Relaxed structures: Pd3In2Sb

Films of Pd3In2Sb were cut with (100) or (110) faces. Each has the bulk's composition, and bare surfaces. Indices refer to the conventional cell of the ordered crystal (Cmcm). The in-plane lattice was held at the bulk's, and all atoms relaxed.

Pd3In2Sb (Cmcm), relaxed in PBEsol:
{"group": "Cmcm", "cell": {"a": 12.175, "b": 7.05, "c": 5.539}, "sites": [["In", "8g", 0.1722, 0.1635, 0.25], ["Pd", "4a", 0, 0, 0], ["Pd", "8e", 0.1591, 0.5, 0], ["Sb", "4c", 0, 0.3221, 0.75]]}

The (100) surface of Pd3In2Sb (Cmcm), 12.2 Å film, relaxed in r2SCAN:
24
Lattice="5.5985 0 0 0 7.1201 0 0 0 23.2762" pbc="T T F"
In 1.4 2.305 6.578
In 4.199 4.815 6.578
Pd 0 0 6.733
Pd 2.799 0 6.733
Sb 4.199 1.275 8.569
Pd 0 3.56 8.613
Pd 2.799 3.56 8.613
Sb 1.4 5.845 8.569
Pd 0 0 10.515
Pd 2.799 0 10.515
In 1.4 2.386 10.715
In 4.199 4.734 10.715
In 4.199 1.174 12.561
In 1.4 5.946 12.561
Pd 0 3.56 12.761
Pd 2.799 3.56 12.761
Pd 0 0 14.663
Pd 2.799 0 14.663
Sb 1.4 2.285 14.707
Sb 4.199 4.835 14.707
Pd 0 3.56 16.543
Pd 2.799 3.56 16.543
In 4.199 1.255 16.698
In 1.4 5.865 16.698

The (100) surface of Pd3In2Sb (Cmcm), 12.2 Å film, relaxed in PBEsol:
24
Lattice="5.5389 0 0 0 7.048 0 0 0 23.2762" pbc="T T F"
In 1.385 2.302 6.59
In 4.154 4.746 6.59
Pd 0 0 6.71
Pd 2.769 0 6.71
Sb 4.154 1.248 8.56
Pd 0 3.524 8.627
Pd 2.769 3.524 8.627
Sb 1.385 5.8 8.56
Pd 0 0 10.496
Pd 2.769 0 10.496
In 1.385 2.373 10.726
In 4.154 4.675 10.726
In 4.154 1.151 12.55
In 1.385 5.897 12.55
Pd 0 3.524 12.781
Pd 2.769 3.524 12.781
Pd 0 0 14.649
Pd 2.769 0 14.649
Sb 1.385 2.276 14.717
Sb 4.154 4.772 14.717
Pd 0 3.524 16.566
Pd 2.769 3.524 16.566
In 4.154 1.222 16.686
In 1.385 5.826 16.686

The (110) surface of Pd3In2Sb (Cmcm), 12.2 Å film, relaxed in r2SCAN:
24
Lattice="5.5985 0 0 0 7.0526 0 0 0 23.2606" pbc="T T F"
Sb 4.199 2.632 6.398
Pd 0.006 0.394 6.646
Pd 2.793 0.394 6.646
In 1.4 5.15 6.747
Pd 2.817 3.613 8.476
Pd 5.581 3.613 8.476
In 4.199 6.077 8.503
In 1.4 1.278 8.74
In 4.199 2.329 10.534
Sb 1.4 4.674 10.498
Pd 0.009 7.017 10.701
Pd 2.79 7.017 10.701
Pd 2.808 3.614 12.56
Pd 5.589 3.614 12.56
In 1.4 1.249 12.727
Sb 4.199 5.957 12.762
In 4.199 2.3 14.521
In 1.4 4.554 14.757
Pd 0.017 7.017 14.784
Pd 2.782 7.017 14.784
In 4.199 5.481 16.514
Pd 2.805 3.184 16.615
Pd 5.593 3.184 16.615
Sb 1.4 0.947 16.862

The (110) surface of Pd3In2Sb (Cmcm), 12.2 Å film, relaxed in PBEsol:
24
Lattice="5.5389 0 0 0 7.0347 0 0 0 23.2606" pbc="T T F"
Sb 4.154 2.658 6.432
Pd 0.007 0.447 6.685
Pd 2.763 0.447 6.685
In 1.385 5.195 6.799
Pd 2.784 3.63 8.497
Pd 5.524 3.63 8.497
In 4.154 6.081 8.519
In 1.385 1.307 8.786
In 4.154 2.323 10.528
Sb 1.385 4.682 10.519
Pd 0.009 7 10.716
Pd 2.761 7 10.716
Pd 2.778 3.604 12.545
Pd 5.53 3.604 12.545
In 1.385 1.246 12.732
Sb 4.154 5.922 12.742
In 4.154 2.262 14.474
In 1.385 4.523 14.742
Pd 0.015 6.974 14.763
Pd 2.755 6.974 14.763
In 4.154 5.409 16.462
Pd 2.776 3.122 16.575
Pd 5.532 3.122 16.575
Sb 1.385 0.911 16.828
